Relaxed structures: CaFe4Sb12

In CaFe4Sb12, one Sb atom in 24 was replaced by As or Pb. All runs used one cell of 34 atoms, in which the atoms and the lattice relaxed.

CaFe4Sb12 (Im-3), spin-polarized, relaxed in PBEsol:
{"group": "Im-3", "cell": {"a": 9.063}, "sites": [["Ca", "2a", 0, 0, 0], ["Fe", "8c", 0.25, 0.25, 0.25], ["Sb", "24g", 0, 0.3343, 0.1622]]}

As substituting for Sb in CaFe4Sb12 (Im-3), 1 in 24, spin-polarized, relaxed in PBEsol:
34
Lattice="-0.0008 -9.0426 0 0 0 9.0038 -9.0503 -0.0008 0" pbc="T T T"
Ca -0.085 -8.935 0
Sb -5.954 -7.578 0
As -2.955 -7.569 0
Sb -6.032 -1.448 0
Sb -3.032 -1.384 0
Sb -9.038 -6.003 1.462
Sb -5.99 -4.518 1.493
Sb -3.052 -4.529 1.476
Sb -0.001 -3.012 1.46
Fe -6.77 -6.783 2.241
Fe -2.27 -6.83 2.15
Fe -2.27 -2.265 2.244
Fe -6.788 -2.266 2.255
Sb -7.58 -9.042 3.001
Sb -4.512 -7.557 3.029
Sb -4.529 -1.503 3.039
Sb -1.463 -0.015 3.005
Sb -7.571 -6.002 4.502
Sb -1.529 -6.031 4.502
Ca -4.57 -4.517 4.502
Sb -7.567 -3.063 4.502
Sb -1.522 -3.084 4.502
Sb -7.58 -9.042 6.003
Sb -4.512 -7.557 5.975
Sb -4.529 -1.503 5.965
Sb -1.463 -0.015 5.998
Fe -6.788 -2.266 6.749
Fe -6.77 -6.783 6.762
Fe -2.27 -2.265 6.76
Fe -2.27 -6.83 6.854
Sb -9.038 -6.003 7.541
Sb -5.99 -4.518 7.511
Sb -3.052 -4.529 7.527
Sb -0.001 -3.012 7.544

Pb substituting for Sb in CaFe4Sb12 (Im-3), 1 in 24, spin-polarized, relaxed in PBEsol:
34
Lattice="0.0165 -9.074 0 0 0 9.0995 -9.0803 0.0165 0" pbc="T T T"
Sb -6.114 -7.598 0
Pb -3.007 -7.549 0
Sb -3.031 -1.557 0
Sb -6.029 -1.474 0
Ca -9.033 -0.083 0
Sb -0.003 -6.05 1.481
Sb -6.014 -4.521 1.509
Sb -3.078 -4.54 1.536
Sb 0.003 -3.044 1.479
Fe -6.808 -6.79 2.278
Fe -2.267 -2.256 2.271
Fe -6.806 -2.25 2.272
Fe -2.254 -6.772 2.36
Sb -1.451 -9.055 3.036
Sb -7.606 0.012 3.046
Sb -4.533 -7.571 3.064
Sb -4.536 -1.495 3.076
Sb -7.542 -5.98 4.55
Sb -1.454 -5.95 4.55
Ca -4.515 -4.542 4.55
Sb -7.562 -3.04 4.55
Sb -1.482 -3.027 4.55
Sb -4.533 -7.571 6.035
Sb -4.536 -1.495 6.023
Sb -1.451 -9.055 6.064
Sb -7.606 0.012 6.053
Fe -2.254 -6.772 6.74
Fe -6.808 -6.79 6.821
Fe -2.267 -2.256 6.829
Fe -6.806 -2.25 6.827
Sb -0.003 -6.05 7.619
Sb -6.014 -4.521 7.591
Sb -3.078 -4.54 7.564
Sb 0.003 -3.044 7.62
